Relaxed structures: TaS2

One point defect at a time was put into a sheet of TaS2: S vacancy; Ta vacancy; S-on-Ta antisite. The perfect cell has 36 atoms. Its lattice was held, and the atoms relaxed.

A neutral S-on-Ta antisite in a sheet of TaS2, 36-atom cell, relaxed in r2SCAN (VASP):
36
Lattice="10.1621 -5.8671 0 0 11.7341 0 0 0 16.0893" pbc="T T F"
S 3.388 -1.956 6.538
S 6.748 -1.948 6.497
S 5.101 0.997 6.497
S 8.475 0.951 6.497
S 0 3.913 6.538
S 3.414 3.919 6.497
S 6.774 3.911 6.538
S 1.687 6.818 6.497
S 5.061 6.864 6.497
S 8.511 -4.914 6.702
S 1.651 0.953 6.702
S 0 9.828 6.702
Ta 5.081 -2.934 8.045
Ta 8.4 -2.815 8.045
S 0 0 8.045
Ta 3.524 0 8.045
Ta 6.775 0 8.045
Ta 8.4 2.815 8.045
Ta 5.081 2.934 8.045
Ta 1.762 3.052 8.045
Ta 0 5.867 8.045
Ta 3.387 5.867 8.045
Ta 6.638 5.867 8.045
Ta 1.762 8.683 8.045
S 1.651 -0.953 9.388
S 0 1.906 9.388
S 8.511 4.914 9.388
S 6.774 -3.911 9.552
S 5.101 -0.997 9.593
S 8.475 -0.951 9.593
S 6.748 1.948 9.593
S 3.388 1.956 9.552
S 1.687 4.916 9.593
S 5.061 4.87 9.593
S 0 7.822 9.552
S 3.414 7.815 9.593

A neutral S-on-Ta antisite in a sheet of TaS2, 36-atom cell, relaxed in PBEsol (GPAW):
36
Lattice="9.9841 -5.7643 0 0 11.5286 0 0 0 16.0893" pbc="T T F"
S 3.329 -1.922 6.513
S 6.627 -1.913 6.47
S 8.327 0.931 6.47
S 5.014 0.981 6.47
S 0 3.844 6.513
S 6.655 3.842 6.513
S 3.357 3.851 6.47
S 1.657 6.696 6.47
S 4.97 6.746 6.47
S 8.377 -4.837 6.693
S 1.607 0.928 6.693
S 0 9.673 6.693
Ta 4.992 -2.882 8.045
Ta 8.249 -2.76 8.045
S 0 0 8.045
Ta 3.47 0 8.045
Ta 6.656 0 8.045
Ta 8.249 2.76 8.045
Ta 4.992 2.882 8.045
Ta 1.735 3.005 8.045
Ta 0 5.764 8.045
Ta 3.328 5.764 8.045
Ta 6.515 5.764 8.045
Ta 1.735 8.524 8.045
S 1.607 -0.928 9.396
S 0 1.855 9.396
S 8.377 4.837 9.396
S 6.655 -3.842 9.577
S 5.014 -0.981 9.619
S 8.327 -0.931 9.619
S 3.329 1.922 9.577
S 6.627 1.913 9.619
S 1.657 4.833 9.619
S 4.97 4.783 9.619
S 0 7.684 9.577
S 3.357 7.677 9.619
